Relaxed structures: V4C3

Films of V4C3 with (10-11) faces were cut to different thicknesses. Each has the bulk's composition, and bare surfaces. The in-plane lattice was held at the bulk's, and all atoms relaxed.

V4C3 (R-3m), relaxed in r2SCAN+D3(BJ)-ATM:
{"group": "R-3m", "cell": {"a": 2.901, "c": 27.778}, "sites": [["C", "3a", 0, 0, 0], ["C", "6c", 0, 0, 0.4214], ["V", "6c", 0, 0, 0.1266], ["V", "6c", 0, 0, 0.2892]]}

The (10-11) surface of V4C3 (R-3m), 5.0 Å film, relaxed in r2SCAN:
14
Lattice="9.4363 -0.0012 0 -0.4478 2.8735 0 0 0 17.5904" pbc="T T F"
C 6.322 2.457 6.429
V 5.576 0.869 7.068
V 1.081 0.168 7.155
C 9.106 1.419 7.468
V 7.482 2.637 8.024
V 3.089 1.953 8.105
C 2.108 0.328 8.771
C 6.434 1.003 8.819
V 5.004 2.251 9.485
V 0.612 1.567 9.566
C 8.424 2.784 10.122
V 7.46 1.162 10.435
V 2.966 0.462 10.523
C 1.771 1.748 11.161

The (10-11) surface of V4C3 (R-3m), 5.0 Å film, relaxed in PBEsol:
14
Lattice="9.3803 0 0 -0.4447 2.8541 0 0 0 17.5904" pbc="T T F"
C 6.302 2.444 6.436
V 5.551 0.865 7.079
V 1.081 0.168 7.158
C 9.046 1.41 7.479
V 3.078 1.941 8.115
V 7.446 2.622 8.06
C 2.094 0.326 8.772
C 6.397 0.997 8.819
V 0.6 1.555 9.531
V 4.968 2.236 9.475
C 8.381 2.768 10.111
V 7.41 1.155 10.433
V 2.94 0.458 10.512
C 1.744 1.733 11.154

The (10-11) surface of V4C3 (R-3m), 5.0 Å film, relaxed in r2SCAN+D3(BJ)-ATM:
14
Lattice="9.4098 -0.0016 0 -0.4466 2.8662 0 0 0 17.5904" pbc="T T F"
C 6.304 2.45 6.433
V 5.554 0.865 7.072
V 1.081 0.168 7.152
C 9.079 1.415 7.469
V 7.461 2.631 8.029
V 3.083 1.948 8.1
C 2.104 0.328 8.769
C 6.413 0.999 8.821
V 4.988 2.245 9.49
V 0.609 1.563 9.561
C 8.401 2.777 10.122
V 7.436 1.159 10.439
V 2.963 0.462 10.519
C 1.766 1.743 11.158

The (10-11) surface of V4C3 (R-3m), 7.5 Å film, relaxed in r2SCAN:
21
Lattice="9.4363 -0.0012 0 -0.4478 2.8735 0 0 0 20.0818" pbc="T T F"
C 6.322 2.457 6.505
V 1.062 0.166 7.086
V 5.552 0.865 7.143
C 9.091 1.417 7.422
V 3.107 1.956 8.048
V 7.493 2.639 8.077
C 2.154 0.336 8.668
C 6.46 1.007 8.867
V 0.601 1.565 9.454
V 5.065 2.261 9.605
C 8.541 2.803 10.041
V 3.029 0.472 10.477
V 7.493 1.168 10.628
C 1.634 1.726 11.215
C 5.94 2.397 11.414
V 0.601 0.094 12.005
V 4.987 0.777 12.034
C 8.439 1.315 12.66
V 2.541 1.868 12.939
V 7.031 2.567 12.996
C 1.772 0.276 13.577

The (10-11) surface of V4C3 (R-3m), 7.5 Å film, relaxed in PBEsol:
21
Lattice="9.3803 0 0 -0.4447 2.8541 0 0 0 20.0818" pbc="T T F"
C 6.305 2.444 6.529
V 1.062 0.166 7.092
V 5.529 0.861 7.168
C 9.033 1.408 7.445
V 3.097 1.944 8.052
V 7.465 2.625 8.127
C 2.142 0.334 8.675
C 6.428 1.002 8.886
V 0.607 1.556 9.437
V 5.037 2.247 9.616
C 8.491 2.785 10.041
V 3.009 0.469 10.466
V 7.439 1.159 10.645
C 1.618 1.714 11.196
C 5.904 2.382 11.407
V 0.581 0.091 11.955
V 4.949 0.771 12.03
C 8.394 1.308 12.637
V 2.518 1.854 12.914
V 6.984 2.55 12.99
C 1.741 0.271 13.552

The (10-11) surface of V4C3 (R-3m), 7.5 Å film, relaxed in r2SCAN+D3(BJ)-ATM:
21
Lattice="9.4098 -0.0016 0 -0.4466 2.8662 0 0 0 20.0818" pbc="T T F"
C 6.307 2.451 6.511
V 1.064 0.166 7.086
V 5.535 0.862 7.149
C 9.066 1.413 7.427
V 3.101 1.951 8.048
V 7.475 2.633 8.086
C 2.149 0.335 8.67
C 6.441 1.004 8.872
V 0.6 1.561 9.452
V 5.047 2.254 9.607
C 8.517 2.795 10.041
V 3.024 0.471 10.475
V 7.471 1.164 10.63
C 1.63 1.722 11.21
C 5.922 2.391 11.412
V 0.596 0.093 11.996
V 4.97 0.774 12.033
C 8.414 1.311 12.655
V 2.536 1.863 12.933
V 7.007 2.56 12.996
C 1.764 0.275 13.571

The (10-11) surface of V4C3 (R-3m), 10.0 Å film, relaxed in r2SCAN:
28
Lattice="9.4363 -0.0012 0 -0.4478 2.8735 0 0 0 22.5732" pbc="T T F"
C 6.339 2.459 6.517
V 1.065 0.166 7.042
V 5.582 0.87 7.163
C 9.103 1.418 7.412
V 3.128 1.959 8.017
V 7.512 2.642 8.102
C 2.172 0.338 8.617
C 6.472 1.009 8.895
V 0.635 1.571 9.395
V 5.077 2.263 9.643
C 8.56 2.805 10.013
V 3.016 0.47 10.449
V 7.53 1.173 10.663
C 1.654 1.729 11.164
C 5.993 2.405 11.409
V 0.564 0.088 11.91
V 5.078 0.791 12.124
C 8.523 1.328 12.56
V 2.569 1.872 12.931
V 7.011 2.564 13.178
C 1.622 0.253 13.678
C 5.922 0.923 13.956
V 0.134 1.493 14.471
V 4.518 2.176 14.556
C 7.98 2.715 15.162
V 2.512 0.391 15.41
V 7.029 1.095 15.532
C 1.307 1.675 16.056

The (10-11) surface of V4C3 (R-3m), 10.0 Å film, relaxed in PBEsol:
28
Lattice="9.3803 0 0 -0.4447 2.8541 0 0 0 22.5732" pbc="T T F"
C 6.329 2.448 6.545
V 1.067 0.166 7.059
V 5.563 0.867 7.188
C 9.045 1.409 7.442
V 3.12 1.948 8.036
V 7.487 2.628 8.159
C 2.16 0.337 8.636
C 6.442 1.004 8.919
V 0.641 1.562 9.391
V 5.053 2.249 9.655
C 8.512 2.788 10.022
V 3.002 0.468 10.446
V 7.478 1.165 10.684
C 1.64 1.717 11.161
C 5.961 2.391 11.412
V 0.568 0.089 11.889
V 5.044 0.786 12.127
C 8.47 1.32 12.551
V 2.548 1.859 12.918
V 6.961 2.546 13.182
C 1.604 0.25 13.655
C 5.886 0.917 13.937
V 0.115 1.48 14.415
V 4.482 2.16 14.537
C 7.936 2.698 15.131
V 2.483 0.387 15.385
V 6.979 1.088 15.515
C 1.272 1.66 16.028

The (10-11) surface of V4C3 (R-3m), 10.0 Å film, relaxed in r2SCAN+D3(BJ)-ATM:
28
Lattice="9.4098 -0.0016 0 -0.4466 2.8662 0 0 0 22.5732" pbc="T T F"
C 6.325 2.454 6.525
V 1.067 0.166 7.046
V 5.565 0.867 7.17
C 9.078 1.415 7.419
V 3.123 1.955 8.024
V 7.494 2.636 8.114
C 2.168 0.338 8.624
C 6.454 1.006 8.901
V 0.634 1.567 9.398
V 5.061 2.257 9.647
C 8.536 2.798 10.016
V 3.012 0.469 10.452
V 7.509 1.17 10.667
C 1.65 1.725 11.164
C 5.975 2.399 11.41
V 0.562 0.088 11.906
V 5.059 0.788 12.122
C 8.499 1.324 12.557
V 2.564 1.867 12.926
V 6.991 2.557 13.175
C 1.617 0.252 13.672
C 5.904 0.92 13.949
V 0.131 1.488 14.459
V 4.502 2.169 14.55
C 7.956 2.708 15.154
V 2.506 0.391 15.403
V 7.004 1.091 15.527
C 1.299 1.67 16.048

The (10-11) surface of V4C3 (R-3m), 12.5 Å film, relaxed in r2SCAN:
35
Lattice="9.4363 -0.0012 0 -0.4478 2.8735 0 0 0 25.0646" pbc="T T F"
C 6.35 2.461 6.52
V 1.072 0.167 7.027
V 5.597 0.872 7.17
C 9.113 1.42 7.405
V 3.146 1.962 7.996
V 7.528 2.645 8.112
C 2.191 0.341 8.598
C 6.488 1.011 8.9
V 0.651 1.573 9.375
V 5.099 2.266 9.651
C 8.569 2.807 10.001
V 3.035 0.473 10.427
V 7.537 1.174 10.687
C 1.674 1.732 11.134
C 6.002 2.407 11.425
V 0.607 0.095 11.85
V 5.086 0.793 12.152
C 8.541 1.331 12.532
V 2.56 1.871 12.913
V 7.039 2.568 13.215
C 1.644 0.256 13.639
C 5.972 0.931 13.931
V 0.11 1.489 14.378
V 4.612 2.19 14.637
C 8.066 2.728 15.063
V 2.548 0.397 15.414
V 6.996 1.09 15.69
C 1.158 1.652 16.165
C 5.456 2.322 16.467
V 0.119 0.019 16.953
V 4.5 0.701 17.068
C 7.97 1.242 17.66
V 2.049 1.791 17.894
V 6.574 2.496 18.038
C 1.296 0.202 18.545

The (10-11) surface of V4C3 (R-3m), 12.5 Å film, relaxed in PBEsol:
35
Lattice="9.3803 0 0 -0.4447 2.8541 0 0 0 25.0646" pbc="T T F"
C 6.336 2.449 6.554
V 1.073 0.167 7.052
V 5.575 0.869 7.206
C 9.053 1.411 7.442
V 3.136 1.95 8.024
V 7.501 2.631 8.173
C 2.177 0.339 8.624
C 6.456 1.006 8.931
V 0.656 1.564 9.38
V 5.07 2.252 9.671
C 8.52 2.789 10.018
V 3.021 0.471 10.433
V 7.481 1.166 10.709
C 1.662 1.721 11.139
C 5.971 2.392 11.438
V 0.604 0.094 11.844
V 5.055 0.788 12.16
C 8.491 1.323 12.532
V 2.547 1.859 12.905
V 6.998 2.552 13.22
C 1.631 0.254 13.627
C 5.94 0.926 13.925
V 0.121 1.481 14.355
V 4.581 2.175 14.631
C 8.017 2.711 15.046
V 2.531 0.394 15.393
V 6.945 1.082 15.685
C 1.145 1.64 16.133
C 5.425 2.307 16.441
V 0.1 0.016 16.891
V 4.465 0.696 17.041
C 7.929 1.235 17.622
V 2.027 1.777 17.859
V 6.529 2.479 18.013
C 1.265 0.197 18.511

The (10-11) surface of V4C3 (R-3m), 12.5 Å film, relaxed in r2SCAN+D3(BJ)-ATM:
35
Lattice="9.4098 -0.0016 0 -0.4466 2.8662 0 0 0 25.0646" pbc="T T F"
C 6.335 2.455 6.529
V 1.074 0.167 7.034
V 5.579 0.869 7.181
C 9.087 1.416 7.414
V 3.141 1.957 8.006
V 7.509 2.638 8.125
C 2.186 0.341 8.607
C 6.469 1.008 8.908
V 0.65 1.569 9.381
V 5.081 2.26 9.659
C 8.545 2.799 10.007
V 3.03 0.472 10.433
V 7.514 1.171 10.692
C 1.67 1.728 11.137
C 5.984 2.4 11.429
V 0.606 0.094 11.85
V 5.068 0.79 12.153
C 8.517 1.327 12.532
V 2.557 1.866 12.912
V 7.019 2.562 13.215
C 1.64 0.256 13.636
C 5.955 0.928 13.928
V 0.111 1.485 14.372
V 4.594 2.184 14.632
C 8.043 2.721 15.058
V 2.544 0.396 15.406
V 6.975 1.087 15.684
C 1.156 1.648 16.156
C 5.439 2.315 16.458
V 0.116 0.018 16.94
V 4.484 0.699 17.059
C 7.947 1.238 17.651
V 2.046 1.787 17.884
V 6.551 2.489 18.031
C 1.29 0.201 18.535
